Relaxed structures: LaRuIrB2

Films of LaRuIrB2 with (100) faces were cut to different thicknesses. Each has the bulk's composition, and bare surfaces. The in-plane lattice was held at the bulk's, and all atoms relaxed.

LaRuIrB2 (I-4m2), relaxed in PBEsol (our DFT code):
{"group": "I-4m2", "cell": {"a": 3.919, "c": 9.987}, "sites": [["B", "4e", 0, 0, 0.3305], ["Ir", "2d", 0, 0.5, 0.75], ["La", "2a", 0, 0, 0], ["Ru", "2c", 0, 0.5, 0.25]]}

LaRuIrB2 (I-4m2), relaxed in SG4 (VASP):
{"group": "I-4m2", "cell": {"a": 3.916, "c": 9.954}, "sites": [["B", "4e", 0, 0, 0.3319], ["Ir", "2d", 0, 0.5, 0.75], ["La", "2a", 0, 0, 0], ["Ru", "2c", 0, 0.5, 0.25]]}

LaRuIrB2 (I-4m2), relaxed in r2SCAN+SOC (our DFT code):
{"group": "I-4m2", "cell": {"a": 3.945, "c": 10.15}, "sites": [["B", "4e", 0, 0, 0.3268], ["Ir", "2d", 0, 0.5, 0.75], ["La", "2a", 0, 0, 0], ["Ru", "2c", 0, 0.5, 0.25]]}

The (100) surface of LaRuIrB2 (I-4m2), 3.9 Å film, relaxed in r2SCAN (our DFT code):
10
Lattice="3.9487 0 0 0 10.1405 0 0 0 14.9593" pbc="T T F"
B 1.974 7.844 6.346
B 1.974 2.214 6.36
Ru 0 2.748 6.532
Ir 0 7.444 6.599
La 1.974 5.101 6.999
La 0 0.031 7.96
Ir 1.974 2.374 8.36
Ru 1.974 7.819 8.427
B 0 2.774 8.613
B 0 7.284 8.599

The (100) surface of LaRuIrB2 (I-4m2), 3.9 Å film, relaxed in PBEsol (our DFT code):
10
Lattice="3.9191 0 0 0 9.9866 0 0 0 14.9593" pbc="T T F"
B 1.96 7.725 6.263
B 1.96 2.177 6.426
Ir 0 7.316 6.526
Ru 0 2.734 6.612
La 1.96 5.014 7.014
La 0 0.021 7.945
Ru 1.96 7.728 8.347
Ir 1.96 2.323 8.434
B 0 7.17 8.534
B 0 2.732 8.696

The (100) surface of LaRuIrB2 (I-4m2), 3.9 Å film, relaxed in SG4 (VASP):
10
Lattice="3.916 0 0 0 9.9543 0 0 0 14.9593" pbc="T T F"
B 1.958 7.726 6.286
B 1.958 2.148 6.406
Ir 0 7.3 6.539
Ru 0 2.711 6.587
La 1.958 5.001 7.014
La 0 0.024 7.945
Ir 1.958 2.323 8.421
Ru 1.958 7.688 8.372
B 0 7.125 8.554
B 0 2.749 8.673

The (100) surface of LaRuIrB2 (I-4m2), 3.9 Å film, relaxed in r2SCAN+SOC (our DFT code):
10
Lattice="3.945 0 0 0 10.1495 0 0 0 14.9593" pbc="T T F"
B 1.972 7.832 6.31
B 1.972 2.236 6.378
Ru 0 2.756 6.562
Ir 0 7.449 6.576
La 1.972 5.102 6.999
La 0 0.027 7.961
Ir 1.972 2.374 8.384
Ru 1.972 7.83 8.397
B 0 2.757 8.649
B 0 7.311 8.582

The (100) surface of LaRuIrB2 (I-4m2), 5.9 Å film, relaxed in r2SCAN (our DFT code):
15
Lattice="3.9487 0 0 0 10.1405 0 0 0 16.9187" pbc="T T F"
La 1.974 5.099 6.175
B 1.974 7.819 6.234
B 1.974 2.09 6.441
Ru 0 2.68 6.547
Ir 0 7.404 6.532
Ir 1.974 2.638 8.459
B 0 3.356 8.459
B 0 7.049 8.459
Ru 1.974 7.791 8.459
La 0 10.107 8.459
Ru 0 2.68 10.372
Ir 0 7.404 10.387
B 1.974 2.09 10.478
La 1.974 5.099 10.744
B 1.974 7.819 10.684

The (100) surface of LaRuIrB2 (I-4m2), 5.9 Å film, relaxed in PBEsol (our DFT code):
15
Lattice="3.9191 0 0 0 9.9866 0 0 0 16.9187" pbc="T T F"
La 1.96 5.012 6.242
B 1.96 7.731 6.235
B 1.96 2.024 6.463
Ir 0 7.303 6.538
Ru 0 2.637 6.559
Ir 1.96 2.63 8.459
B 0 3.39 8.459
B 0 6.864 8.459
Ru 1.96 7.646 8.459
La 0 9.948 8.459
Ru 0 2.637 10.359
Ir 0 7.303 10.381
B 1.96 2.024 10.456
La 1.96 5.012 10.677
B 1.96 7.731 10.684

The (100) surface of LaRuIrB2 (I-4m2), 5.9 Å film, relaxed in SG4 (VASP):
15
Lattice="3.916 0 0 0 9.9543 0 0 0 16.9187" pbc="T T F"
B 1.958 7.729 6.236
La 1.958 5.008 6.28
B 1.958 1.993 6.478
Ir 0 7.301 6.539
Ru 0 2.609 6.564
Ir 1.958 2.642 8.459
B 0 3.42 8.459
B 0 6.792 8.459
Ru 1.958 7.591 8.459
La 0 9.913 8.459
B 1.958 1.993 10.441
Ru 0 2.609 10.354
Ir 0 7.301 10.38
La 1.958 5.008 10.639
B 1.958 7.729 10.682

The (100) surface of LaRuIrB2 (I-4m2), 5.9 Å film, relaxed in r2SCAN+SOC (our DFT code):
15
Lattice="3.945 0 0 0 10.1495 0 0 0 16.9187" pbc="T T F"
La 1.972 5.102 6.183
B 1.972 7.829 6.234
B 1.972 2.088 6.443
Ru 0 2.679 6.548
Ir 0 7.414 6.532
Ir 1.972 2.645 8.459
B 0 3.365 8.459
B 0 7.05 8.459
Ru 1.972 7.791 8.459
La 0 10.121 8.459
Ru 0 2.679 10.37
Ir 0 7.414 10.386
B 1.972 2.088 10.476
La 1.972 5.102 10.736
B 1.972 7.829 10.684

The (100) surface of LaRuIrB2 (I-4m2), 7.8 Å film, relaxed in r2SCAN (our DFT code):
20
Lattice="3.9487 0 0 0 10.1405 0 0 0 18.878" pbc="T T F"
B 1.974 2.125 6.411
La 1.974 5.135 6.354
Ru 0 2.719 6.485
B 1.974 7.936 6.468
Ir 0 7.506 6.704
La 0 0.011 8.104
Ir 1.974 2.63 8.409
B 0 3.382 8.444
B 0 6.728 8.593
Ru 1.974 7.46 8.597
B 1.974 1.657 10.285
Ru 0 2.39 10.281
B 1.974 8.452 10.434
Ir 0 7.701 10.469
La 1.974 5.081 10.775
Ir 1.974 2.436 12.174
B 0 2.866 12.41
Ru 1.974 7.789 12.393
La 0 0.064 12.524
B 0 7.196 12.467

The (100) surface of LaRuIrB2 (I-4m2), 7.8 Å film, relaxed in PBEsol (our DFT code):
20
Lattice="3.9191 0 0 0 9.9866 0 0 0 18.878" pbc="T T F"
La 1.96 5.03 6.413
B 1.96 2.076 6.491
B 1.96 7.846 6.496
Ru 0 2.683 6.553
Ir 0 7.373 6.695
La 0 0.022 8.159
Ir 1.96 2.612 8.477
B 0 3.425 8.498
B 0 6.533 8.575
Ru 1.96 7.34 8.581
B 1.96 1.54 10.303
Ru 0 2.347 10.297
Ir 0 7.605 10.401
B 1.96 8.418 10.38
La 1.96 5.015 10.719
Ir 1.96 2.38 12.183
Ru 1.96 7.676 12.325
B 0 2.852 12.382
B 0 7.069 12.387
La 0 0.037 12.465

The (100) surface of LaRuIrB2 (I-4m2), 7.8 Å film, relaxed in SG4 (VASP):
20
Lattice="3.916 0 0 0 9.9543 0 0 0 18.878" pbc="T T F"
La 1.958 5.012 6.433
B 1.958 2.06 6.506
B 1.958 7.836 6.507
Ru 0 2.669 6.566
Ir 0 7.349 6.69
La 0 0.022 8.181
Ir 1.958 2.608 8.493
B 0 3.445 8.508
B 0 6.479 8.571
Ru 1.958 7.315 8.577
B 1.958 1.502 10.307
Ru 0 2.337 10.301
Ir 0 7.585 10.385
B 1.958 8.422 10.37
La 1.958 5 10.697
Ir 1.958 2.372 12.188
Ru 1.958 7.646 12.312
La 0 0.035 12.445
B 0 2.859 12.371
B 0 7.037 12.372

The (100) surface of LaRuIrB2 (I-4m2), 7.8 Å film, relaxed in r2SCAN+SOC (our DFT code):
20
Lattice="3.945 0 0 0 10.1495 0 0 0 18.878" pbc="T T F"
B 1.972 2.12 6.43
La 1.972 5.135 6.362
Ru 0 2.72 6.5
B 1.972 7.948 6.469
Ir 0 7.507 6.697
La 0 0.014 8.111
Ir 1.972 2.637 8.422
B 0 3.396 8.454
B 0 6.727 8.587
Ru 1.972 7.469 8.59
B 1.972 1.652 10.291
Ru 0 2.394 10.288
B 1.972 8.471 10.424
Ir 0 7.712 10.456
La 1.972 5.089 10.767
Ir 1.972 2.432 12.181
B 0 2.873 12.409
B 0 7.194 12.448
Ru 1.972 7.795 12.378
La 0 0.06 12.516
